Relaxed structures: Tl3NbS4

In Tl3NbS4, every Tl atom was replaced by K, Ag or In. Each began in the structure of Tl3NbS4, and the atoms and the lattice relaxed within its symmetry.

Tl3NbS4 (I-43m), relaxed in r2SCAN+rVV10:
{"group": "I-43m", "cell": {"a": 7.637}, "sites": [["Nb", "2a", 0, 0, 0], ["S", "8c", 0.1726, 0.1726, 0.8274], ["Tl", "6b", 0, 0, 0.5]]}

K3NbS4 (I-43m), unstable to distortion according to a learned potential, relaxed in PBEsol:
{"group": "I-43m", "cell": {"a": 7.67}, "sites": [["K", "6b", 0, 0, 0.5], ["Nb", "2a", 0, 0, 0], ["S", "8c", 0.1719, 0.1719, 0.8281]]}

K3NbS4 (I-43m), unstable to distortion according to a learned potential, relaxed in r2SCAN+rVV10:
{"group": "I-43m", "cell": {"a": 7.67}, "sites": [["K", "6b", 0, 0, 0.5], ["Nb", "2a", 0, 0, 0], ["S", "8c", 0.1724, 0.1724, 0.8276]]}

Ag3NbS4 (I-43m), unstable to distortion according to a learned potential, relaxed in PBEsol:
{"group": "I-43m", "cell": {"a": 6.624}, "sites": [["Ag", "6b", 0, 0, 0.5], ["Nb", "2a", 0, 0, 0], ["S", "8c", 0.2006, 0.2006, 0.7994]]}

Ag3NbS4 (I-43m), unstable to distortion according to a learned potential, relaxed in r2SCAN+rVV10:
{"group": "I-43m", "cell": {"a": 6.739}, "sites": [["Ag", "6b", 0, 0, 0.5], ["Nb", "2a", 0, 0, 0], ["S", "8c", 0.197, 0.197, 0.803]]}

In3NbS4 (I-43m), unstable to distortion according to a learned potential, relaxed in PBEsol:
{"group": "I-43m", "cell": {"a": 7.447}, "sites": [["In", "6b", 0, 0, 0.5], ["Nb", "2a", 0, 0, 0], ["S", "8c", 0.1762, 0.1762, 0.8238]]}

In3NbS4 (I-43m), unstable to distortion according to a learned potential, relaxed in r2SCAN+rVV10:
{"group": "I-43m", "cell": {"a": 7.527}, "sites": [["In", "6b", 0, 0, 0.5], ["Nb", "2a", 0, 0, 0], ["S", "8c", 0.1748, 0.1748, 0.8252]]}

K3NbS4 (I-43m), held on the lattice of Tl3NbS4, relaxed in r2SCAN:
{"group": "I-43m", "cell": {"a": 7.731}, "sites": [["K", "6b", 0, 0, 0.5], ["Nb", "2a", 0, 0, 0], ["S", "8c", 0.1711, 0.1711, 0.8289]]}

K3NbS4 (I-43m), held on the lattice of Tl3NbS4, relaxed in PBEsol:
{"group": "I-43m", "cell": {"a": 7.579}, "sites": [["K", "6b", 0, 0, 0.5], ["Nb", "2a", 0, 0, 0], ["S", "8c", 0.1738, 0.1738, 0.8262]]}

K3NbS4 (I-43m), held on the lattice of Tl3NbS4, relaxed in r2SCAN+rVV10:
{"group": "I-43m", "cell": {"a": 7.637}, "sites": [["K", "6b", 0, 0, 0.5], ["Nb", "2a", 0, 0, 0], ["S", "8c", 0.1731, 0.1731, 0.8269]]}
